Monoclinic Mg4ZnS2SeTe2 from first principles

Mg4ZnS2SeTe2 was built from Zn5S2SeTe2 (Cm; itself made from ZnTe by substitution) by replacing 80% of the Zn by Mg in an ordered pattern.

Structure relaxed by r2SCAN in our DFT code. Also run on that structure: the hybrid HSE06 (VASP). Relaxed separately: PBEsol (our DFT code).

Computing times, on virtual CPUs of a shared AMD EPYC server
Method | k-points | One run
r2SCAN (our DFT code) | 6×6×6 | 3.2 min on 1 CPU
PBEsol (our DFT code) | 6×6×6 | 2 min on 1 CPU
v2-sregTM (VASP) | 6×6×6 | not given
mBJ (VASP) | 6×6×6 | not given
HSE06 (VASP) | 3×3×3 | not given
DD-RSH-CAM+SOC (our DFT code) | 3×3×3 | 7.4 min on 4 CPUs
One run is the wall time to compute the 10-atom cell from scratch, at fixed geometry with those k-points, plus any analysis of its bands, orbitals and charges, which differs between methods. One run of DD-RSH-CAM+SOC (our DFT code) leaves out the run for its permittivity.

Spin-orbit coupling is left out of the properties listed below, though the crystal holds Te. The formation energy's elemental references include the S8 molecule.

The crystal is monoclinic (Cm). Its primitive cell in fractional coordinates:
a, b, c = 4.215, 7.374, 9.329 Å; α, β, γ = 75.63°, 103.05°, 106.61°
S 0.8039 0.1371 0.4708
S 0.3923 0.9526 0.832
Mg 0.2085 0.0759 0.3411
Mg 0.9798 0.4878 0.4717
Mg 0.5849 0.2735 0.8962
Mg 0.4066 0.7329 0.0803
Zn 0.8115 0.9194 0.7035
Se 0.0002 0.7624 0.2381
Te 0.6056 0.5664 0.6449
Te 0.2067 0.342 0.0714

Band gap (eV): r2SCAN gives 2.13, HSE06 gives 2.50, PBEsol gives 1.48
Formation energy (eV/atom): r2SCAN gives −1.206, PBEsol gives −0.986
Volume per atom (Å³): r2SCAN gives 26.54, PBEsol gives 26.19
Mean static permittivity: r2SCAN gives 7.8, PBEsol gives 8.5
Harmonic-mean electron mass (m_e): r2SCAN gives 0.240, PBEsol gives 0.192
Mean electronic permittivity: r2SCAN gives 4.85, PBEsol gives 5.50

In r2SCAN the gap is nearly direct; the valence edge is mainly Te p.

At 0 K, r2SCAN finds no imaginary vibration at the zone centre. Its r2SCAN energy of mixing from Zn5S2SeTe2 and Mg5S2SeTe2 in the Cm structure is +26 meV/atom.